KCo2Cd6In3 (P6/mmm)

The starting structure is that of KCo2In9 (P6/mmm), with the In on one of its sites replaced by Cd.

Method
VASP relaxed the atoms and the lattice in PBE, with PBE PAW potentials (K_sv, Co, Cd, In_d), a 520 eV cutoff, Gaussian smearing of 0.1 eV and 4×4×6 k-points along the computed cell's own vectors. The spins are collinear and spin–orbit coupling is left out, so no moment has an orbital part. An atom's moment is the part within a sphere round it, so the atoms' moments needn't add up to the cell's. In a test, such moments on V to Ni lay typically 0.2 to 0.4 μB from measured ordered moments. In a test, a search of spin orders like the one below ended with antiparallel spins for three in four known antiferromagnets, and with parallel ones for seven in eight ferromagnets.

Computing times, on virtual CPUs of a shared server
Method | k-points | Work | Runs | Total CPU time
PBE (VASP) | 4×4×6 | 1 cell of 12 atoms, relaxed | 7 | 5.6 h
A total includes any relaxation, mostly from another method's geometry, and further runs for band edges, spin states, other properties or references, whose cells and meshes can differ.

The PBE formation energy is against the pure elements, each relaxed by the same method, and has no fitted corrections. In a test on known compounds, such values lay typically 0.05 eV per atom from measured enthalpies, and over 0.18 in one case of ten.

Results
Property | Method and value
Net spin moment of the 12-atom cell | PBE gives 1.48 μB
Formation energy | PBE gives 0.040 eV/atom
Volume | PBE gives 24.11 Å³ per atom

In PBE the state given has parallel spins, and no gap or one of under 0.1 eV. Its spins started with sizes of 2.5 μB on Co. The crystal was first relaxed from a start with parallel spins, and two other patterns of signs were then tried at that geometry. The first state is the one given. The nearest other had antiparallel spins that cancel, and lay 16 meV per atom of Co above it. An order that wasn't tried may lie lower. The relaxation kept the symmetry of the atoms and their starting spins. Any distortions of under 0.02 Å were then averaged out.

As the formation energy is positive, the crystal is unstable against its elements in this method.

Structure
The crystal is hexagonal, P6/mmm (No. 191), with a = 8.799 Å, c = 4.316 Å. These and the sites are of the conventional cell, and the computed one has 12 atoms.

Element | Site | Position | Spin moment in PBE (μB)
K | 1a | 0, 0, 0 | 0.00
Co | 2c | 1/3, 2/3, 0 | 0.71
Cd | 6m | 0.2097, 0.4194, 1/2 | 0.00
In | 3f | 0, 1/2, 0 | −0.02